Relaxed structures: MnCoPt6

In MnCoPt6, every Pt atom was replaced by Rh or Pd. Each began in the structure of MnCoPt6, and the atoms and the lattice relaxed within its symmetry.

MnCoPt6 (P4/mmm), spin-polarized, relaxed in r2SCAN (VASP):
{"group": "P4/mmm", "cell": {"a": 3.886, "c": 7.828}, "sites": [["Co", "1b", 0, 0, 0.5], ["Mn", "1a", 0, 0, 0], ["Pt", "1c", 0.5, 0.5, 0], ["Pt", "1d", 0.5, 0.5, 0.5], ["Pt", "4i", 0, 0.5, 0.2536]]}

MnCoRh6 (P4/mmm), held on the lattice of MnCoPt6, spin-polarized, relaxed in r2SCAN (VASP):
{"group": "P4/mmm", "cell": {"a": 3.886, "c": 7.829}, "sites": [["Co", "1b", 0, 0, 0.5], ["Mn", "1a", 0, 0, 0], ["Rh", "1c", 0.5, 0.5, 0], ["Rh", "1d", 0.5, 0.5, 0.5], ["Rh", "4i", 0, 0.5, 0.2592]]}

MnCoRh6 (P4/mmm), held on the lattice of MnCoPt6, spin-polarized, relaxed in PBEsol (VASP):
{"group": "P4/mmm", "cell": {"a": 3.849, "c": 7.728}, "sites": [["Co", "1b", 0, 0, 0.5], ["Mn", "1a", 0, 0, 0], ["Rh", "1c", 0.5, 0.5, 0], ["Rh", "1d", 0.5, 0.5, 0.5], ["Rh", "4i", 0, 0.5, 0.255]]}
